Relaxed structures: CoSi2

In CoSi2, one Si atom in 16 was replaced by Al, In or Sb. All runs used one cell of 24 atoms, in which the atoms and the lattice relaxed.

Al substituting for Si in CoSi2 (Fm-3m), 1 in 16, relaxed in PBEsol:
{"group": "F-43m", "cell": {"a": 10.659}, "sites": [["Al", "4a", 0, 0, 0], ["Co", "16e", 0.125, 0.125, 0.625], ["Co", "16e", 0.1278, 0.1278, 0.1278], ["Si", "4b", 0, 0, 0.5], ["Si", "4c", 0.25, 0.25, 0.25], ["Si", "4d", 0.25, 0.25, 0.75], ["Si", "24f", 0, 0, 0.2498], ["Si", "24g", 0.0005, 0.25, 0.75]]}

In substituting for Si in CoSi2 (Fm-3m), 1 in 16, relaxed in PBEsol:
{"group": "F-43m", "cell": {"a": 10.743}, "sites": [["Co", "16e", 0.1255, 0.1255, 0.6255], ["Co", "16e", 0.1311, 0.1311, 0.1311], ["In", "4a", 0, 0, 0], ["Si", "4b", 0, 0, 0.5], ["Si", "4c", 0.25, 0.25, 0.25], ["Si", "4d", 0.25, 0.25, 0.75], ["Si", "24f", 0, 0, 0.2549], ["Si", "24g", 0.0008, 0.25, 0.75]]}

Sb substituting for Si in CoSi2 (Fm-3m), 1 in 16, relaxed in PBEsol:
{"group": "F-43m", "cell": {"a": 10.738}, "sites": [["Co", "16e", 0.1256, 0.1256, 0.6256], ["Co", "16e", 0.129, 0.129, 0.129], ["Sb", "4a", 0, 0, 0], ["Si", "4b", 0, 0, 0.5], ["Si", "4c", 0.25, 0.25, 0.25], ["Si", "4d", 0.25, 0.25, 0.75], ["Si", "24f", 0, 0, 0.2576], ["Si", "24g", 0.0002, 0.25, 0.75]]}
